Relaxed structures: YVO4

Films of YVO4 with (001) faces were cut to different thicknesses. Each has the bulk's composition, and bare surfaces. Indices refer to the conventional cell of the ordered crystal (I41/a). The in-plane lattice was held at the bulk's, and all atoms relaxed.

The (001) surface of YVO4 (I41/a), 5.7 Å film, relaxed in PBE (Quantum ESPRESSO):
12
Lattice="5.064 0 0 0 5.064 0 0 0 17.6377" pbc="T T F"
O 3.906 1.663 6.507
O 1.158 3.401 6.507
V 0 2.532 7.397
Y 2.532 0 7.533
O 0.855 1.234 8.275
O 4.209 3.83 8.275
O 3.387 1.234 9.363
O 1.677 3.83 9.363
Y 0 0 10.105
V 2.532 2.532 10.241
O 1.374 1.663 11.13
O 3.69 3.401 11.13

The (001) surface of YVO4 (I41/a), 8.5 Å film, relaxed in PBE (Quantum ESPRESSO):
18
Lattice="5.064 0 0 0 5.064 0 0 0 20.463" pbc="T T F"
O 3.891 1.664 6.506
O 1.173 3.4 6.506
V 0 2.532 7.39
Y 2.532 0 7.506
O 0.829 1.234 8.28
O 4.235 3.83 8.28
O 3.307 1.251 9.348
O 1.757 3.813 9.348
Y 0 0 10.232
V 2.532 2.532 10.232
O 1.251 1.757 11.115
O 3.813 3.307 11.115
O 3.83 0.829 12.183
O 1.234 4.235 12.183
Y 0 2.532 12.957
V 2.532 0 13.073
O 1.664 1.173 13.957
O 3.4 3.891 13.957

The (001) surface of YVO4 (I41/a), 11.3 Å film, relaxed in PBE (Quantum ESPRESSO):
24
Lattice="5.064 0 0 0 5.064 0 0 0 23.2883" pbc="T T F"
O 3.894 1.665 6.501
O 1.17 3.399 6.501
V 0 2.532 7.387
Y 2.532 0 7.507
O 0.83 1.237 8.282
O 4.234 3.827 8.282
O 3.305 1.236 9.342
O 1.759 3.828 9.342
Y 0 0 10.203
V 2.532 2.532 10.221
O 1.254 1.801 11.128
O 3.81 3.263 11.128
O 3.81 0.731 12.161
O 1.254 4.333 12.161
V 2.532 0 13.067
Y 0 2.532 13.085
O 1.759 1.296 13.946
O 3.305 3.768 13.946
O 4.234 1.295 15.007
O 0.83 3.769 15.007
Y 2.532 2.532 15.782
V 0 0 15.901
O 1.17 0.867 16.787
O 3.894 4.197 16.787
